Relaxed structures: Li2SnMoO6

Biaxial strain was applied to Li2SnMoO6 in the (0001) plane. Positive strain is tensile. Indices refer to the conventional cell of the ordered crystal (R-3). The atoms and the rest of the lattice relaxed, so that the only stress is the imposed one.

Li2SnMoO6 (R-3), -1.5% biaxial strain in the (0001) plane, relaxed in LDA (VASP):
{"group": "R-3", "cell": {"a": 4.965, "c": 14.085}, "sites": [["Li", "6c", 0, 0, 0.2946], ["Mo", "3a", 0, 0, 0], ["O", "18f", 0.0042, 0.3689, 0.7431], ["Sn", "3b", 0, 0, 0.5]]}

Li2SnMoO6 (R-3), -3% biaxial strain in the (0001) plane, relaxed in LDA (VASP):
{"group": "R-3", "cell": {"a": 4.889, "c": 14.264}, "sites": [["Li", "6c", 0, 0, 0.2993], ["Mo", "3a", 0, 0, 0], ["O", "18f", 0.0029, 0.6381, 0.7428], ["Sn", "3b", 0, 0, 0.5]]}

Li2SnMoO6 (R-3), -4.5% biaxial strain in the (0001) plane, relaxed in LDA (VASP):
{"group": "R-3", "cell": {"a": 4.814, "c": 14.437}, "sites": [["Li", "6c", 0, 0, 0.3036], ["Mo", "3a", 0, 0, 0], ["O", "18f", 0.0017, 0.3605, 0.7425], ["Sn", "3b", 0, 0, 0.5]]}

Li2SnMoO6 (R-3), -4.5% biaxial strain in the (0001) plane, other dimensions held, relaxed in LDA (VASP):
{"group": "R-3", "cell": {"a": 4.814, "c": 13.897}, "sites": [["Li", "6c", 0, 0, 0.3017], ["Mo", "3a", 0, 0, 0], ["O", "18f", 0.0041, 0.3565, 0.7438], ["Sn", "3b", 0, 0, 0.5]]}
